Relaxed structures: H2NiO2

The crystal structure of H2NiO2 was changed from P-3m1 to C2/m or P3m1. The composition was held, and the atoms and the lattice relaxed within each structure's symmetry.

H2NiO2 (P-3m1), started as C2/m, spin-polarized, relaxed in r2SCAN+rVV10 (VASP):
{"group": "P-3m1", "cell": {"a": 3.113, "c": 4.429}, "sites": [["H", "2d", "1/3", "2/3", 0.4462], ["Ni", "1a", 0, 0, 0], ["O", "2d", "1/3", "2/3", 0.2275]]}

H2NiO2 (P3m1), spin-polarized, not the ground state, unstable to distortion according to a learned potential, relaxed in r2SCAN+rVV10 (VASP):
{"group": "P3m1", "cell": {"a": 3.309, "c": 4.176}, "sites": [["H", "1a", 0, 0, 0.0142], ["H", "1c", "2/3", "1/3", 0.4436], ["Ni", "1b", "1/3", "2/3", 0.9864], ["O", "1a", 0, 0, 0.7787], ["O", "1c", "2/3", "1/3", 0.2108]]}

H2NiO2 (P3m1), spin-polarized, not the ground state, unstable to distortion according to a learned potential, relaxed in rev-vdW-DF2 (VASP):
{"group": "P3m1", "cell": {"a": 3.339, "c": 4.195}, "sites": [["H", "1a", 0, 0, 0.0189], ["H", "1c", "2/3", "1/3", 0.4417], ["Ni", "1b", "1/3", "2/3", 0.9848], ["O", "1a", 0, 0, 0.7809], ["O", "1c", "2/3", "1/3", 0.2073]]}
